V5CN4 (Immm)

V5CN4 was modelled from Ti5CN4 (Immm; itself made from TiN by substitution) by replacing Ti by V.

How was it computed?
VASP relaxed the cell in PBE, with PBE PAW potentials (C, N, V_sv), a 520 eV cutoff, Gaussian smearing of 0.1 eV. A copy was also relaxed with the machine-learned potential PET-OMat-S.

Computing times, on virtual CPUs of a shared server
Method | k-points | One run
PBE (VASP) | 10×10×10 | 4.2 min on 2 CPUs
PET-OMat-S | n/a | under 1 s on 1 CPU
One run is the wall time to compute the 10-atom cell from scratch, at fixed geometry with those k-points, plus any analysis of its bands, orbitals and charges, which differs between methods.

The formation energy's elemental references include diamond-cubic C. The density of states is a broadened average over interpolated bands, and can be 20% or more from the value at the Fermi level itself.

What does the calculation predict?
Property | Method and value
Formation energy (eV/atom) | PBE gives −0.904, PET-OMat-S gives −0.928
Volume per atom (Å³) | PBE gives 8.81, PET-OMat-S gives 8.84
Density of states at E_F (states/eV per atom) | PBE gives 0.75

It has no band gap in PBE, and the states at the Fermi level are mainly V d. Local-orbital WC in the program SIESTA disagrees on the formation energy, giving −1.270 eV/atom.

What is known of its stability?
At 0 K, PET-OMat-S finds it unstable, with imaginary vibration at the zone centre (down to 72i cm⁻¹).

Where are the atoms?
The crystal is orthorhombic, Immm (No. 71), with a = 2.920 Å, b = 4.104 Å, c = 14.702 Å. Its sites are C 2b (1/2, 0, 0); N 4j (1/2, 0, 0.1977), 4j (0, 1/2, 0.1018); V 4i (0, 0, 0.2947), 4i (0, 0, 0.0941), 2c (0, 0, 1/2).